Relaxed structures: Ta3MoCo2

Films of Ta3MoCo2 with (110) faces were cut to different thicknesses. Each has the bulk's composition, and bare surfaces. Indices refer to the conventional cell of the ordered crystal (Fmm2). On the tetragonal axes of the simpler crystal in which Mo and Ta aren't told apart, (110) is of the type {112}. The in-plane lattice was held at the bulk's, and all atoms relaxed.

Ta3MoCo2 (Fmm2), relaxed in PBE (VASP):
{"group": "Fmm2", "cell": {"a": 4.922, "b": 8.69, "c": 8.518}, "sites": [["Co", "8b", 0.25, 0.25, 0.2496], ["Mo", "4a", 0, 0, 0.1602], ["Ta", "4a", 0, 0, 0.8412], ["Ta", "8c", 0, 0.1606, 0.4997]]}

The (110) surface of Ta3MoCo2 (Fmm2), 4.3 Å film, relaxed in PBE (VASP):
12
Lattice="8.5178 0 0 0 4.9938 0 0 0 16.5176" pbc="T T F"
Ta 0.025 2.324 6.784
Co 1.97 3.818 7.009
Ta 2.842 1.277 7.202
Co 6.56 3.723 7.3
Mo 5.638 1.288 7.471
Ta 0 4.93 8.248
Ta 4.259 3.703 8.27
Mo 1.379 2.351 9.047
Co 2.302 4.91 9.218
Ta 7.101 2.362 9.316
Co 6.229 4.815 9.509
Ta 4.283 1.315 9.733

The (110) surface of Ta3MoCo2 (Fmm2), 6.4 Å film, relaxed in PBE (VASP):
18
Lattice="8.5178 0 0 0 4.9938 0 0 0 18.6592" pbc="T T F"
Ta 0.043 2.448 6.762
Co 2.105 3.677 7.138
Co 6.416 3.752 7.135
Ta 2.901 1.211 7.312
Mo 5.602 1.262 7.38
Ta 8.509 4.979 7.933
Ta 4.26 3.631 8.522
Mo 1.387 2.426 9.33
Ta 7.093 2.426 9.33
Co 2.174 4.923 9.33
Co 6.332 4.923 9.33
Ta 4.26 1.222 10.137
Ta 8.509 4.868 10.726
Ta 2.901 3.642 11.347
Mo 5.602 3.59 11.279
Co 6.416 1.1 11.524
Co 2.105 1.175 11.521
Ta 0.043 2.405 11.897

The (110) surface of Ta3MoCo2 (Fmm2), 8.6 Å film, relaxed in PBE (VASP):
24
Lattice="8.5178 0 0 0 4.9938 0 0 0 20.8007" pbc="T T F"
Ta 0.058 2.459 6.777
Co 2.09 3.707 7.107
Co 6.44 3.739 7.169
Ta 2.884 1.202 7.263
Mo 5.601 1.261 7.408
Ta 8.51 0.008 7.98
Ta 4.253 3.637 8.488
Mo 1.359 2.425 9.294
Co 2.137 4.913 9.309
Ta 7.146 2.443 9.373
Co 6.371 4.899 9.361
Ta 4.258 1.208 9.955
Ta 8.517 4.858 10.846
Co 2.112 1.167 11.44
Ta 2.887 3.623 11.428
Co 6.395 1.153 11.492
Mo 5.618 3.64 11.507
Ta 8.512 2.428 12.313
Ta 4.251 1.064 12.821
Mo 1.342 4.805 13.393
Ta 7.143 4.864 13.538
Co 2.181 2.327 13.631
Co 6.349 2.359 13.694
Ta 4.317 3.607 14.023
